Relaxed structures: HfZr4C5

One point defect at a time was put into HfZr4C5: Zr vacancy (site 2 of 2); O interstitial. The perfect cell has 30 atoms. Its lattice was held, and the atoms relaxed.

HfZr4C5 (C2/m), relaxed in r2SCAN+rVV10:
{"group": "C2/m", "cell": {"a": 5.744, "b": 3.314, "c": 13.674, "beta": 98.05}, "sites": [["C", "2d", 0, 0.5, 0.5], ["C", "4i", 0.0997, 0, 0.299], ["C", "4i", 0.1992, 0.5, 0.0978], ["Hf", "2a", 0, 0, 0], ["Zr", "4i", 0.1005, 0.5, 0.8014], ["Zr", "4i", 0.2002, 0, 0.6005]]}

A neutral Zr vacancy (site 2 of 2) in HfZr4C5 (C2/m), 30-atom cell, relaxed in r2SCAN:
29
Lattice="4.9821 2.8764 0.0012 -0.0002 5.7532 0.0006 0.0026 -1.9163 13.5603" pbc="T T T"
C 1.661 0.959 1.326
C 0 3.836 1.326
C 3.322 3.835 1.326
Zr 0.017 1.909 2.71
Zr 3.322 1.937 2.696
Zr 1.645 4.785 2.711
C 0.002 0 4.026
C 1.66 2.877 4.027
C 3.322 5.751 4.091
Zr 1.685 0.946 5.463
Zr 3.322 3.861 5.463
Zr 4.96 6.699 5.464
C 0.114 1.852 6.716
C 3.322 2.048 6.716
C 1.548 4.729 6.716
Zr 0.002 0.001 8.142
Zr 1.662 2.877 8.143
C 1.55 1.026 9.571
C 3.323 3.707 9.572
C 0.115 3.902 9.571
Zr 3.324 1.894 10.822
Zr 1.686 4.809 10.822
Zr 4.961 4.808 10.823
C 3.324 5.756 12.206
C 0.004 0.002 12.262
C 1.662 2.878 12.263
Hf 1.646 0.97 13.546
Hf 0.02 3.847 13.546
Hf 3.324 3.817 13.559

A neutral Zr vacancy (site 2 of 2) in HfZr4C5 (C2/m), 30-atom cell, relaxed in PBEsol:
29
Lattice="4.9401 2.8522 -0.0013 0.0011 5.7024 -0.0006 -0.003 -1.9023 13.4435" pbc="T T T"
C 1.646 0.951 1.316
C 0.001 3.802 1.316
C 3.294 3.801 1.315
Zr 0.014 1.893 2.684
Zr 3.293 1.917 2.671
Zr 1.633 4.744 2.683
C 0 0 4.003
C 1.645 2.851 4.002
C 3.294 5.701 4.055
Zr 1.666 0.939 5.407
Zr 3.293 3.824 5.407
Zr 4.92 6.642 5.405
C 0.099 1.843 6.668
C 3.292 2.015 6.666
C 1.547 4.694 6.667
Zr -0.001 -0.001 8.072
Zr 1.645 2.85 8.071
C 1.545 1.007 9.476
C 3.292 3.687 9.475
C 0.098 3.858 9.475
Zr 3.291 1.877 10.734
Zr 1.665 4.762 10.735
Zr 4.918 4.763 10.734
C -0.002 -0.001 12.144
C 1.644 2.85 12.143
C 3.292 5.703 12.094
Hf 1.63 0.958 13.432
Hf 0.012 3.808 13.432
Hf 3.291 3.784 13.441

A neutral Zr vacancy (site 2 of 2) in HfZr4C5 (C2/m), 30-atom cell, relaxed in r2SCAN+rVV10:
29
Lattice="4.9743 2.8719 -0.0001 0.0014 5.7415 -0.0001 -0.0008 -1.914 13.539" pbc="T T T"
C 1.658 0.958 1.323
C 0.001 3.828 1.323
C 3.317 3.828 1.323
Zr 0.016 1.905 2.705
Zr 3.316 1.933 2.69
Zr 1.643 4.776 2.705
C 0.001 0 4.021
C 1.657 2.871 4.021
C 3.317 5.74 4.083
Zr 1.681 0.945 5.453
Zr 3.317 3.853 5.453
Zr 4.952 6.687 5.453
C 0.109 1.85 6.707
C 3.316 2.04 6.707
C 1.55 4.721 6.707
Zr 0 0 8.13
Zr 1.658 2.871 8.129
C 1.549 1.02 9.553
C 3.316 3.703 9.553
C 0.11 3.891 9.553
Zr 3.316 1.889 10.805
Zr 1.682 4.798 10.805
Zr 4.951 4.798 10.805
C 0.001 0 12.241
C 1.657 2.871 12.241
C 3.317 5.744 12.186
Hf 1.641 0.967 13.525
Hf 0.017 3.837 13.525
Hf 3.316 3.809 13.536

A neutral O interstitial in HfZr4C5 (C2/m), 30-atom cell, relaxed in r2SCAN:
31
Lattice="4.9821 2.8764 0.0012 -0.0002 5.7532 0.0006 0.0026 -1.9163 13.5603" pbc="T T T"
Hf 0.012 0.02 0.002
Hf 1.668 2.892 0.014
Hf 3.328 5.774 0.003
C 1.675 0.977 1.316
C 0.016 3.851 1.331
C 3.333 3.85 1.331
Zr 0.011 1.935 2.666
Zr 3.345 1.937 2.654
Zr 1.676 4.801 2.654
C 0.04 0.02 4.027
C 1.685 2.871 4.03
C 3.341 5.767 4.024
Zr 1.72 0.95 5.249
Zr 3.291 3.842 5.398
Zr 0.001 3.896 5.397
C 3.454 1.956 6.762
C 1.717 4.7 6.762
C 4.851 4.896 6.782
O 1.03 1.347 7.149
Zr 4.889 2.855 8.23
Zr 1.655 3.006 8.228
Zr 3.271 5.807 8.175
C 3.312 3.87 9.544
C 4.972 6.741 9.545
C 1.674 0.977 9.639
Zr 0.006 1.941 10.905
Zr 3.305 1.937 10.919
Zr 1.658 4.837 10.916
C 0.003 0.023 12.266
C 1.666 2.902 12.265
C 3.331 5.775 12.264

A neutral O interstitial in HfZr4C5 (C2/m), 30-atom cell, relaxed in PBEsol:
31
Lattice="4.9401 2.8522 -0.0013 0.0011 5.7024 -0.0006 -0.003 -1.9023 13.4435" pbc="T T T"
Hf 0.011 0.02 0.004
Hf 1.655 2.868 0.012
Hf 3.302 5.724 0.003
C 1.66 0.969 1.305
C 0.015 3.817 1.317
C 3.304 3.818 1.316
Zr 0.012 1.917 2.64
Zr 3.315 1.921 2.63
Zr 1.662 4.76 2.63
C 0.031 0.019 3.989
C 1.666 2.852 3.99
C 3.317 5.714 3.984
Zr 1.706 0.941 5.203
Zr 3.264 3.807 5.342
Zr 0.002 3.859 5.343
C 3.406 1.937 6.701
C 1.694 4.67 6.701
C 4.821 4.846 6.716
O 1.024 1.329 7.096
Zr 3.247 5.752 8.11
Zr 4.846 2.823 8.164
Zr 1.644 2.98 8.162
C 1.654 0.967 9.545
C 3.282 3.838 9.465
C 4.924 6.678 9.464
Zr 0.002 1.922 10.812
Zr 3.276 1.92 10.826
Zr 1.641 4.789 10.824
C -0.003 0.02 12.157
C 1.647 2.874 12.155
C 3.298 5.723 12.153

A neutral O interstitial in HfZr4C5 (C2/m), 30-atom cell, relaxed in r2SCAN+rVV10:
31
Lattice="4.9743 2.8719 -0.0001 0.0014 5.7415 -0.0001 -0.0008 -1.914 13.539" pbc="T T T"
Hf 0.012 0.02 0.003
Hf 1.666 2.887 0.013
Hf 3.324 5.763 0.002
C 1.672 0.976 1.313
C 0.016 3.843 1.327
C 3.328 3.844 1.327
Zr 3.339 1.934 2.648
Zr 1.674 4.792 2.649
Zr 0.011 1.931 2.661
C 0.038 0.02 4.02
C 1.682 2.866 4.022
C 3.337 5.755 4.016
Zr 1.716 0.949 5.241
Zr 3.286 3.834 5.387
Zr 0.003 3.887 5.387
C 3.446 1.952 6.749
C 1.713 4.691 6.75
C 4.846 4.885 6.769
O 1.031 1.34 7.141
Zr 4.88 2.849 8.216
Zr 1.651 2.999 8.215
Zr 3.265 5.796 8.161
C 3.305 3.863 9.529
C 4.962 6.727 9.529
C 1.668 0.974 9.623
Zr 0.004 1.936 10.888
Zr 3.298 1.933 10.902
Zr 1.654 4.826 10.898
C 0 0.021 12.247
C 1.661 2.895 12.245
C 3.323 5.763 12.244
